Relaxed structures: InGaTe2

In InGaTe2, one In atom in 7 was replaced by Mg, Pd or Cd. All runs used one cell of 28 atoms, in which the atoms and the lattice relaxed.

Mg substituting for In in InGaTe2 (R-3m), 1 in 7, relaxed in r2SCAN (VASP):
{"group": "R-3", "cell": {"a": 11.364, "c": 20.748}, "sites": [["Ga", "3a", 0, 0, 0], ["Ga", "18f", 0.0453, 0.8088, 0.6669], ["In", "18f", 0.0489, 0.8092, 0.1662], ["Mg", "3b", 0, 0, 0.5], ["Te", "6c", 0, 0, 0.2518], ["Te", "18f", 0.0468, 0.8143, 0.4159], ["Te", "18f", 0.0478, 0.8093, 0.9194]]}

Mg substituting for In in InGaTe2 (R-3m), 1 in 7, relaxed in PBEsol (VASP):
{"group": "R-3", "cell": {"a": 11.228, "c": 20.519}, "sites": [["Ga", "3b", 0, 0, 0.5], ["Ga", "18f", 0.0449, 0.2372, 0.1672], ["In", "18f", 0.0488, 0.2394, 0.6662], ["Mg", "3a", 0, 0, 0], ["Te", "6c", 0, 0, 0.2469], ["Te", "18f", 0.0463, 0.2319, 0.9145], ["Te", "18f", 0.0481, 0.2389, 0.4208]]}

Pd substituting for In in InGaTe2 (R-3m), 1 in 7, relaxed in r2SCAN (VASP):
{"group": "R-3", "cell": {"a": 11.25, "c": 20.701}, "sites": [["Ga", "3a", 0, 0, 0], ["Ga", "18f", 0.0351, 0.7954, 0.6704], ["In", "18f", 0.0528, 0.8108, 0.1672], ["Pd", "3b", 0, 0, 0.5], ["Te", "6c", 0, 0, 0.2527], ["Te", "18f", 0.0413, 0.8205, 0.4174], ["Te", "18f", 0.0508, 0.8112, 0.9199]]}

Pd substituting for In in InGaTe2 (R-3m), 1 in 7, relaxed in PBEsol (VASP):
{"group": "R-3", "cell": {"a": 11.127, "c": 20.444}, "sites": [["Ga", "3b", 0, 0, 0.5], ["Ga", "18f", 0.034, 0.2403, 0.1706], ["In", "18f", 0.0531, 0.2415, 0.6675], ["Pd", "3a", 0, 0, 0], ["Te", "6c", 0, 0, 0.2461], ["Te", "18f", 0.0391, 0.2173, 0.9172], ["Te", "18f", 0.0517, 0.2398, 0.4209]]}

Cd substituting for In in InGaTe2 (R-3m), 1 in 7, relaxed in r2SCAN (VASP):
{"group": "R-3", "cell": {"a": 11.367, "c": 20.771}, "sites": [["Cd", "3b", 0, 0, 0.5], ["Ga", "3a", 0, 0, 0], ["Ga", "18f", 0.0452, 0.8073, 0.6672], ["In", "18f", 0.0489, 0.8096, 0.1666], ["Te", "6c", 0, 0, 0.2525], ["Te", "18f", 0.047, 0.8107, 0.4144], ["Te", "18f", 0.0478, 0.8093, 0.9193]]}

Cd substituting for In in InGaTe2 (R-3m), 1 in 7, relaxed in PBEsol (VASP):
{"group": "R-3", "cell": {"a": 11.217, "c": 20.578}, "sites": [["Cd", "3b", 0, 0, 0.5], ["Ga", "3a", 0, 0, 0], ["Ga", "18f", 0.0453, 0.8071, 0.6674], ["In", "18f", 0.0489, 0.8098, 0.1666], ["Te", "6c", 0, 0, 0.2537], ["Te", "18f", 0.0461, 0.8115, 0.4133], ["Te", "18f", 0.0482, 0.8094, 0.9205]]}
